Relaxed structures: Zn2In2S5

One point defect at a time was put into a sheet of Zn2In2S5: Zn vacancy (site 1 of 2); Zn vacancy (site 2 of 2); In vacancy (4-fold site). The perfect cell has 36 atoms. Its lattice was held, and the atoms relaxed.

A sheet of Zn2In2S5, relaxed in r2SCAN (VASP):
36
Lattice="7.7385 0 0 -3.8693 6.7018 0 0 0 25.6065" pbc="T T F"
S 0 2.234 6.432
S 3.869 2.234 6.432
S -1.935 5.585 6.432
S 1.935 5.585 6.432
In 0 0 7.556
In 3.869 0 7.556
In -1.935 3.351 7.556
In 1.935 3.351 7.556
S 0 0 10.007
S 3.869 0 10.007
S -1.935 3.351 10.007
S 1.935 3.351 10.007
Zn 0 2.234 10.946
Zn 3.869 2.234 10.946
Zn -1.935 5.585 10.946
Zn 1.935 5.585 10.946
S 0 2.234 13.139
S 3.869 2.234 13.139
S -1.935 5.585 13.139
S 1.935 5.585 13.139
In 1.935 1.117 14.704
In 5.804 1.117 14.704
In 0 4.468 14.704
In 3.869 4.468 14.704
S 0 0 15.949
S 3.869 0 15.949
S -1.935 3.351 15.949
S 1.935 3.351 15.949
Zn 0 0 18.639
Zn 3.869 0 18.639
Zn -1.935 3.351 18.639
Zn 1.935 3.351 18.639
S 1.935 1.117 19.08
S 5.804 1.117 19.08
S 0 4.468 19.08
S 3.869 4.468 19.08

A sheet of Zn2In2S5, relaxed in PBEsol (GPAW):
36
Lattice="7.678 0 0 -3.839 6.6494 0 0 0 25.6065" pbc="T T F"
S 0 2.216 6.465
S 3.839 2.216 6.465
S -1.92 5.541 6.465
S 1.92 5.541 6.465
In 0 0 7.604
In 3.839 0 7.604
In -1.92 3.325 7.604
In 1.92 3.325 7.604
S 0 0 10.06
S 3.839 0 10.06
S -1.92 3.325 10.06
S 1.92 3.325 10.06
Zn 0 2.216 10.963
Zn 3.839 2.216 10.963
Zn -1.92 5.541 10.963
Zn 1.92 5.541 10.963
S 0 2.216 13.163
S 3.839 2.216 13.163
S -1.92 5.541 13.163
S 1.92 5.541 13.163
In 1.92 1.108 14.691
In 5.759 1.108 14.691
In 0 4.433 14.691
In 3.839 4.433 14.691
S 0 0 15.956
S 3.839 0 15.956
S -1.92 3.325 15.956
S 1.92 3.325 15.956
Zn 0 0 18.517
Zn 3.839 0 18.517
Zn -1.92 3.325 18.517
Zn 1.92 3.325 18.517
S 1.92 1.108 19.034
S 5.759 1.108 19.034
S 0 4.433 19.034
S 3.839 4.433 19.034

A neutral Zn vacancy (site 1 of 2) in a sheet of Zn2In2S5, 36-atom cell, spin-polarized, relaxed in r2SCAN (VASP) (doubtful: the cell, or its vacuum, may be too small for this result):
35
Lattice="7.7385 0 0 -3.8693 6.7018 0 0 0 25.6065" pbc="T T F"
S 3.791 2.279 6.402
S -2.007 5.626 6.437
S -0.043 2.26 6.456
S 1.891 5.609 6.456
In 1.89 3.377 7.55
In 3.806 0.049 7.56
In 7.688 0.029 7.558
In 5.73 3.381 7.56
S 7.675 0.037 10.041
S 1.876 3.385 10.031
S 3.8 0.042 10.075
S 5.733 3.389 10.075
Zn -0.067 2.279 10.932
Zn -1.996 5.62 10.946
Zn 1.863 5.62 10.932
Zn 3.806 2.27 10.974
S -0.043 2.273 13.156
S 3.798 2.275 13.196
S -1.993 5.619 13.172
S 1.879 5.603 13.156
In 1.854 1.125 14.694
In 5.764 1.14 14.66
In -0.055 4.5 14.673
In 3.822 4.534 14.694
S 3.822 0.027 15.956
S 7.659 0.046 15.999
S 1.888 3.378 15.971
S 5.757 3.378 15.956
Zn -1.771 3.09 18.419
Zn 1.766 3.448 18.357
Zn 0.308 6.69 18.419
S 6.347 0.804 18.661
S -0.064 4.505 19.087
S 2.811 1.61 19.402
S 3.88 3.462 19.402

A neutral Zn vacancy (site 1 of 2) in a sheet of Zn2In2S5, 36-atom cell, spin-polarized, relaxed in PBEsol (GPAW) (doubtful: the cell, or its vacuum, may be too small for this result):
35
Lattice="7.678 0 0 -3.839 6.6494 0 0 0 25.6065" pbc="T T F"
S 3.741 2.273 6.411
S -0.068 2.255 6.478
S -1.996 5.585 6.479
S 1.852 5.581 6.478
In 7.607 0.041 7.602
In 3.765 0.071 7.599
In 1.853 3.363 7.593
In 5.66 3.353 7.599
S 3.765 0.04 10.098
S 7.603 0.043 10.079
S 1.862 3.358 10.073
S 5.687 3.369 10.098
Zn -0.065 2.268 10.949
Zn 1.842 5.572 10.949
Zn 3.781 2.25 10.981
Zn -1.993 5.583 10.955
S -0.082 2.269 13.172
S 3.734 2.277 13.202
S -2.017 5.597 13.18
S 1.833 5.586 13.172
In 1.8 1.137 14.685
In 5.663 1.163 14.661
In -0.083 4.481 14.659
In 3.754 4.522 14.685
S 3.749 0.034 15.952
S 7.535 0.083 16.033
S 1.855 3.362 15.968
S 5.684 3.386 15.952
Zn -1.661 3.001 18.345
Zn 1.826 3.378 18.334
Zn 0.409 6.587 18.345
S 6.41 0.732 18.459
S 0.005 4.43 19.074
S 2.881 1.538 19.36
S 3.948 3.385 19.36

A neutral Zn vacancy (site 2 of 2) in a sheet of Zn2In2S5, 36-atom cell, spin-polarized, relaxed in r2SCAN (VASP):
35
Lattice="7.7385 0 0 -3.8693 6.7018 0 0 0 25.6065" pbc="T T F"
S 0 2.234 6.623
S 3.869 2.238 6.602
S -1.938 5.583 6.602
S 1.938 5.583 6.602
In 3.869 0 7.712
In 1.94 3.354 7.769
In 5.798 3.354 7.769
In 3.869 6.695 7.769
S 3.869 0 10.138
S 0 0.07 10.156
S -1.874 3.316 10.156
S 1.874 3.316 10.156
Zn 3.869 2.34 10.895
Zn -2.027 5.532 10.895
Zn 2.027 5.532 10.895
S 0 2.234 13.193
S 3.869 2.239 13.161
S -1.939 5.582 13.161
S 1.939 5.582 13.161
In 1.889 1.143 14.58
In 5.849 1.143 14.58
In 0 4.416 14.58
In 3.869 4.468 14.59
S 3.869 0 15.895
S 1.956 3.363 15.976
S 5.782 3.363 15.976
S 3.869 6.677 15.976
Zn 3.869 0 18.303
Zn 0 0.116 18.368
Zn -1.835 3.293 18.368
Zn 1.835 3.293 18.368
S 3.869 4.468 18.747
S 1.953 1.106 19.048
S 5.785 1.106 19.048
S 0 4.489 19.048

A neutral Zn vacancy (site 2 of 2) in a sheet of Zn2In2S5, 36-atom cell, spin-polarized, relaxed in PBEsol (GPAW):
35
Lattice="7.678 0 0 -3.839 6.6494 0 0 0 25.6065" pbc="T T F"
S 0 2.216 6.644
S 3.839 2.223 6.632
S -1.925 5.538 6.632
S 1.925 5.538 6.632
In 3.839 0 7.755
In 1.923 3.327 7.814
In 5.755 3.327 7.814
In 3.839 6.645 7.814
S 3.839 0 10.179
S 0 0.102 10.2
S -1.832 3.274 10.2
S 1.832 3.274 10.2
Zn 3.839 2.325 10.897
Zn -2.014 5.487 10.897
Zn 2.014 5.487 10.897
S 0 2.216 13.156
S 3.839 2.226 13.159
S -1.928 5.536 13.159
S 1.928 5.536 13.159
In 1.877 1.133 14.558
In 5.801 1.133 14.558
In 0 4.384 14.558
In 3.839 4.433 14.609
S 3.839 0 15.871
S 1.926 3.329 15.955
S 5.752 3.329 15.955
S 3.839 6.641 15.955
Zn 3.839 0 18.258
Zn 0 0.053 18.336
Zn -1.874 3.298 18.336
Zn 1.874 3.298 18.336
S 3.839 4.433 18.806
S 1.933 1.1 18.98
S 5.745 1.1 18.98
S 0 4.449 18.98

A neutral In vacancy (4-fold site) in a sheet of Zn2In2S5, 36-atom cell, spin-polarized, relaxed in r2SCAN (VASP):
35
Lattice="7.7385 0 0 -3.8693 6.7018 0 0 0 25.6065" pbc="T T F"
S 3.869 2.234 6.686
S 0 2.079 6.782
S -2.069 5.663 6.782
S 2.069 5.663 6.782
In -1.873 3.387 7.62
In 1.873 3.387 7.62
In 0 6.63 7.62
S 0 0 10.028
S -1.924 3.357 10.155
S 1.924 3.357 10.155
S 0 6.689 10.155
Zn 0 2.126 10.873
Zn 3.869 2.234 10.876
Zn -2.028 5.639 10.873
Zn 2.028 5.639 10.873
S 0 2.23 13.196
S 3.869 2.234 13.187
S -1.938 5.587 13.196
S 1.938 5.587 13.196
In 1.937 1.118 14.605
In 5.802 1.118 14.605
In 0 4.468 14.591
In 3.869 4.466 14.605
S 0 0 15.971
S -1.932 3.352 15.967
S 1.932 3.352 15.967
S 0 6.699 15.967
Zn 0 0 18.362
Zn -1.888 3.378 18.363
Zn 1.888 3.378 18.363
Zn 0 6.648 18.363
S 1.939 1.119 18.928
S 5.8 1.119 18.928
S 3.869 4.463 18.928
S 0 4.468 19.101

A neutral In vacancy (4-fold site) in a sheet of Zn2In2S5, 36-atom cell, spin-polarized, relaxed in PBEsol (GPAW):
35
Lattice="7.678 0 0 -3.839 6.6494 0 0 0 25.6065" pbc="T T F"
S 3.839 2.216 6.691
S 0 2.005 6.867
S -2.103 5.647 6.867
S 2.103 5.647 6.867
In -1.854 3.363 7.642
In 1.854 3.363 7.642
In 0 6.574 7.642
S 0 0 10.005
S -1.909 3.331 10.173
S 1.909 3.331 10.173
S 0 6.638 10.173
Zn 0 2.113 10.866
Zn 3.839 2.216 10.882
Zn -2.009 5.593 10.866
Zn 2.009 5.593 10.866
S 0 2.208 13.18
S 3.839 2.216 13.185
S -1.927 5.545 13.18
S 1.927 5.545 13.18
In 1.919 1.108 14.593
In 5.759 1.108 14.593
In 0 4.433 14.566
In 3.839 4.434 14.593
S -1.914 3.328 15.95
S 1.914 3.328 15.95
S 0 6.643 15.95
S 0 0 15.957
Zn 0 0 18.332
Zn -1.906 3.333 18.33
Zn 1.906 3.333 18.33
Zn 0 6.633 18.33
S 1.922 1.109 18.948
S 5.756 1.109 18.948
S 3.839 4.431 18.948
S 0 4.433 19.009
